CaTlSeI (R3m)

This crystal was built from CaTlSeBr (R3m) by replacing Br by I.

Our DFT code relaxed the cell in r2SCAN+rVV10, with our DFT code's soft PAW datasets, plane waves to 500 eV, Gaussian smearing of 0.02 eV. That geometry also served for the hybrid HSE06 (our DFT code). A copy was also relaxed with rVV10 (Quantum ESPRESSO).

Computing times, on virtual CPUs of a shared AMD EPYC server
Method | k-points | One run
r2SCAN+rVV10 (our DFT code) | 8×8×8 | 60 s on 1 CPU
r2SCAN+rVV10 (VASP) | 8×8×8 | not given
rVV10 (Quantum ESPRESSO) | 8×8×8 | not given
r2SCAN (our DFT code) | 8×8×8 | 25 s on 1 CPU
HISS (our DFT code) | 5×5×5 | 32 s on 2 CPUs
HSE06 (our DFT code) | 5×5×5 | 31 s on 2 CPUs
RPA@r2SCAN (VASP) | n/a | not given
HSE06+BSE (VASP) | 8×8×8 | not given
One run is the wall time to compute the 4-atom cell from scratch, at fixed geometry with those k-points, plus any analysis of its bands, orbitals and charges, which differs between methods. The time of a method with +BSE in its name includes its semilocal bands and screening, but not the run whose gap it borrows. The RPA's time for a cell covers about twenty starts of its program, on the primitive cell and several k-meshes, which count as one run.

Spin-orbit coupling is left out of the properties listed below, though the crystal holds I and Tl. The formation energy's elemental references include the I2 molecule.

Trigonal, R3m (No. 160, hexagonal axes), with a = 4.319 Å, c = 24.825 Å
Ca 3a (0, 0, 0.1974)
Se 3a (0, 0, 0.5907)
I 3a (0, 0, 0.7839)
Tl 3a (0, 0, 0.0009)

Ca has 3 I at 3.19 and 3 Se at 2.90 Å; Tl has 3 Se at 3.14 Å.

Property | r2SCAN+rVV10 | HSE06 | rVV10
Band gap (eV) | 2.41 | 2.76 | 2.01
Formation energy (eV/atom) | −1.553 | n/a | −1.423
Volume per atom (Å³) | 33.42 | n/a | 34.11
Harmonic-mean electron mass (m_e) | 1.235 | n/a | n/a
Harmonic-mean hole mass (m_e) | 0.46 | n/a | 0.44
Highest TO phonon at Γ (cm⁻¹) | 212 | n/a | 201

In r2SCAN+rVV10 the gap is indirect; the valence edge is mainly Se p and I p. AK13 in the program VASP disagrees on the band gap, giving 3.62 eV. LDA in our DFT code disagrees on the volume per atom, giving 31.03 Å³. Excitons were added by the Bethe-Salpeter equation (HSE06+BSE, in VASP), on r2SCAN bands moved rigidly to the gap of HSE06. The equation's k-mesh and limited bands can put its refractive index 5% off, or 10% near the absorption edge. HSE06's gap is often 1 to 3 eV too narrow in a wide-gap crystal, and about 1 eV in a thin film, which puts the excitons too low by as much, and an index up to 15% too high. In HSE06+BSE, the mean refractive index at 589 nm is 2.70.

At 0 K, r2SCAN+rVV10 finds no imaginary vibration at the zone centre. The RPA's numerical error is about 5 meV per atom in a crystal with a clear gap and 15 in one without, or at times three times that, so it doesn't resolve smaller differences. In RPA@r2SCAN (VASP), at the r2SCAN+rVV10 geometry, this crystal's formation energy from the elements is −1.513 eV/atom.